Relaxed structures: Ga5PAs4

In Ga5PAs4, every Ga atom was replaced by Al or In. Each began in the structure of Ga5PAs4, and the atoms and the lattice relaxed within its symmetry.

Ga5PAs4 (R3m), relaxed in r2SCAN:
{"group": "R3m", "cell": {"a": 3.977, "c": 48.694}, "sites": [["As", "3a", 0, 0, 0.1511], ["As", "3a", 0, 0, 0.3497], ["As", "3a", 0, 0, 0.7504], ["As", "3a", 0, 0, 0.949], ["Ga", "3a", 0, 0, 0.2015], ["Ga", "3a", 0, 0, 0.4], ["Ga", "3a", 0, 0, 0.5985], ["Ga", "3a", 0, 0, 0.8007], ["Ga", "3a", 0, 0, 0.9993], ["P", "3a", 0, 0, 0.55]]}

Ga5PAs4 (R3m), relaxed in HSE06:
{"group": "R3m", "cell": {"a": 3.987, "c": 48.844}, "sites": [["As", "3a", 0, 0, 0.1511], ["As", "3a", 0, 0, 0.3497], ["As", "3a", 0, 0, 0.7504], ["As", "3a", 0, 0, 0.949], ["Ga", "3a", 0, 0, 0.2015], ["Ga", "3a", 0, 0, 0.4], ["Ga", "3a", 0, 0, 0.5985], ["Ga", "3a", 0, 0, 0.8007], ["Ga", "3a", 0, 0, 0.9993], ["P", "3a", 0, 0, 0.55]]}

Al5PAs4 (R3m), relaxed in HSE06:
{"group": "R3m", "cell": {"a": 3.988, "c": 48.854}, "sites": [["Al", "3a", 0, 0, 0.2015], ["Al", "3a", 0, 0, 0.4], ["Al", "3a", 0, 0, 0.5985], ["Al", "3a", 0, 0, 0.8007], ["Al", "3a", 0, 0, 0.9993], ["As", "3a", 0, 0, 0.1511], ["As", "3a", 0, 0, 0.3497], ["As", "3a", 0, 0, 0.7504], ["As", "3a", 0, 0, 0.9489], ["P", "3a", 0, 0, 0.5499]]}

In5PAs4 (R3m), relaxed in r2SCAN:
{"group": "R3m", "cell": {"a": 4.291, "c": 52.547}, "sites": [["As", "3a", 0, 0, 0.151], ["As", "3a", 0, 0, 0.3497], ["As", "3a", 0, 0, 0.7504], ["As", "3a", 0, 0, 0.949], ["In", "3a", 0, 0, 0.2014], ["In", "3a", 0, 0, 0.4], ["In", "3a", 0, 0, 0.5986], ["In", "3a", 0, 0, 0.8007], ["In", "3a", 0, 0, 0.9993], ["P", "3a", 0, 0, 0.5498]]}

In5PAs4 (R3m), relaxed in HSE06:
{"group": "R3m", "cell": {"a": 4.289, "c": 52.555}, "sites": [["As", "3a", 0, 0, 0.051], ["As", "3a", 0, 0, 0.2496], ["As", "3a", 0, 0, 0.6503], ["As", "3a", 0, 0, 0.8489], ["In", "3a", 0, 0, 0.0007], ["In", "3a", 0, 0, 0.1993], ["In", "3a", 0, 0, 0.4014], ["In", "3a", 0, 0, 0.6], ["In", "3a", 0, 0, 0.7986], ["P", "3a", 0, 0, 0.4502]]}

Al5PAs4 (R3m), held on the lattice of Ga5PAs4, relaxed in r2SCAN:
{"group": "R3m", "cell": {"a": 3.977, "c": 48.694}, "sites": [["Al", "3a", 0, 0, 0.2014], ["Al", "3a", 0, 0, 0.4], ["Al", "3a", 0, 0, 0.5986], ["Al", "3a", 0, 0, 0.8007], ["Al", "3a", 0, 0, 0.9993], ["As", "3a", 0, 0, 0.1511], ["As", "3a", 0, 0, 0.3497], ["As", "3a", 0, 0, 0.7504], ["As", "3a", 0, 0, 0.949], ["P", "3a", 0, 0, 0.5499]]}

Al5PAs4 (R3m), held on the lattice of Ga5PAs4, relaxed in PBEsol:
{"group": "R3m", "cell": {"a": 3.971, "c": 48.61}, "sites": [["Al", "3a", 0, 0, 0.0007], ["Al", "3a", 0, 0, 0.1993], ["Al", "3a", 0, 0, 0.4015], ["Al", "3a", 0, 0, 0.6], ["Al", "3a", 0, 0, 0.7985], ["As", "3a", 0, 0, 0.0511], ["As", "3a", 0, 0, 0.2496], ["As", "3a", 0, 0, 0.6503], ["As", "3a", 0, 0, 0.8488], ["P", "3a", 0, 0, 0.4502]]}

Al5PAs4 (R3m), held on the lattice of Ga5PAs4, relaxed in HSE06:
{"group": "R3m", "cell": {"a": 3.987, "c": 48.844}, "sites": [["Al", "3a", 0, 0, 0.2015], ["Al", "3a", 0, 0, 0.4], ["Al", "3a", 0, 0, 0.5985], ["Al", "3a", 0, 0, 0.8007], ["Al", "3a", 0, 0, 0.9993], ["As", "3a", 0, 0, 0.1511], ["As", "3a", 0, 0, 0.3497], ["As", "3a", 0, 0, 0.7504], ["As", "3a", 0, 0, 0.9489], ["P", "3a", 0, 0, 0.5499]]}
